Relaxed structures: LiNbOsSi

In LiNbOsSi, every Si atom was replaced by Sn or Pb. Each began in the structure of LiNbOsSi, and the atoms and the lattice relaxed within its symmetry.

LiNbOsSi (F-43m), relaxed in PBEsol (Quantum ESPRESSO):
{"group": "F-43m", "cell": {"a": 6.016}, "sites": [["Li", "4a", 0, 0, 0], ["Nb", "4c", 0.25, 0.25, 0.25], ["Os", "4b", 0, 0, 0.5], ["Si", "4d", 0.25, 0.25, 0.75]]}

LiNbOsSi (F-43m), relaxed in LDA (GPAW):
{"group": "F-43m", "cell": {"a": 5.975}, "sites": [["Li", "4a", 0, 0, 0], ["Nb", "4c", 0.25, 0.25, 0.25], ["Os", "4b", 0, 0, 0.5], ["Si", "4d", 0.25, 0.25, 0.75]]}

LiNbOsSi (F-43m), relaxed in mBEEF (VASP):
{"group": "F-43m", "cell": {"a": 5.99}, "sites": [["Li", "4a", 0, 0, 0], ["Nb", "4c", 0.25, 0.25, 0.25], ["Os", "4b", 0, 0, 0.5], ["Si", "4d", 0.25, 0.25, 0.75]]}

LiNbOsSi (F-43m), relaxed in MS2 (GPAW):
{"group": "F-43m", "cell": {"a": 6.026}, "sites": [["Li", "4a", 0, 0, 0], ["Nb", "4c", 0.25, 0.25, 0.25], ["Os", "4b", 0, 0, 0.5], ["Si", "4d", 0.25, 0.25, 0.75]]}

LiNbOsSn (F-43m), relaxed in mBEEF (VASP):
{"group": "F-43m", "cell": {"a": 6.271}, "sites": [["Li", "4a", 0, 0, 0], ["Nb", "4c", 0.25, 0.25, 0.25], ["Os", "4b", 0, 0, 0.5], ["Sn", "4d", 0.25, 0.25, 0.75]]}

LiNbOsPb (F-43m), relaxed in PBEsol (Quantum ESPRESSO):
{"group": "F-43m", "cell": {"a": 6.377}, "sites": [["Li", "4a", 0, 0, 0], ["Nb", "4c", 0.25, 0.25, 0.25], ["Os", "4b", 0, 0, 0.5], ["Pb", "4d", 0.25, 0.25, 0.75]]}

LiNbOsPb (F-43m), relaxed in LDA (GPAW):
{"group": "F-43m", "cell": {"a": 6.324}, "sites": [["Li", "4a", 0, 0, 0], ["Nb", "4c", 0.25, 0.25, 0.25], ["Os", "4b", 0, 0, 0.5], ["Pb", "4d", 0.25, 0.25, 0.75]]}

LiNbOsPb (F-43m), relaxed in mBEEF (VASP):
{"group": "F-43m", "cell": {"a": 6.355}, "sites": [["Li", "4a", 0, 0, 0], ["Nb", "4c", 0.25, 0.25, 0.25], ["Os", "4b", 0, 0, 0.5], ["Pb", "4d", 0.25, 0.25, 0.75]]}

LiNbOsPb (F-43m), relaxed in MS2 (GPAW):
{"group": "F-43m", "cell": {"a": 6.374}, "sites": [["Li", "4a", 0, 0, 0], ["Nb", "4c", 0.25, 0.25, 0.25], ["Os", "4b", 0, 0, 0.5], ["Pb", "4d", 0.25, 0.25, 0.75]]}
